Triclinic AgTeO from first principles

AgTeO was derived from AgSeO (P1) by replacing Se by Te.

How was it computed?
PBEsol: plane-wave DFT (VASP), gave the structure
r2SCAN: meta-GGA DFT (GPAW), at the PBEsol geometry
MGGAC: meta-GGA DFT (VASP), at the PBEsol geometry

Computing times, on virtual CPUs of a shared AMD EPYC server
Method | k-points | One run
PBEsol (VASP) | 7×6×5 | not given
r2SCAN (GPAW) | 7×6×5 | 7.3 min on 8 CPUs
MGGAC (VASP) | 7×6×5 | not given
One run is the wall time to compute the 6-atom cell from scratch, at fixed geometry with those k-points, plus any analysis of its bands, orbitals and charges, which differs between methods.

Spin-orbit coupling is left out of the properties listed below, though the crystal holds Te. MGGAC is a meta-GGA whose exchange comes from a model hole and depends on the kinetic energy density alone.

Where are the atoms?
The crystal is triclinic (P1). Its primitive cell in extended XYZ format, in Å:
6
Lattice="-4.1801 0.0997 0.0428 -0.1827 4.5866 -0.1839 2.3078 -1.7433 -5.9854" pbc="T T T"
O 0.549 3.114 -4.135
O -0.899 0.515 -2.891
Te 0.614 0.439 -4.041
Te -3.218 2.316 -0.522
Ag 1.885 2.717 -6.018
Ag -1.303 2.859 -2.364

What does the calculation predict?
Property | PBEsol | r2SCAN | MGGAC
Band gap (eV) | 0.60 | 0.84 | 1.03
Formation energy (eV/atom) | −0.349 | n/a | n/a
Volume per atom (Å³) | 19.25 | n/a | n/a
Bulk modulus (GPa) | 42 | n/a | n/a
Harmonic-mean electron mass (m_e) | 0.528 | 0.594 | 0.617
Harmonic-mean hole mass (m_e) | 0.53 | 0.54 | 0.58
Shear modulus (GPa) | 10 | n/a | n/a
Debye temperature from elasticity (K) | 150 | n/a | n/a

In PBEsol the gap is indirect; the valence edge is mainly Te p and Ag d. The machine-learned potential MACE-MPA-0 has no result, as it relaxes the parent to another structure.

What is known of its stability?
At 0 K, PBEsol finds no imaginary vibration at the zone centre.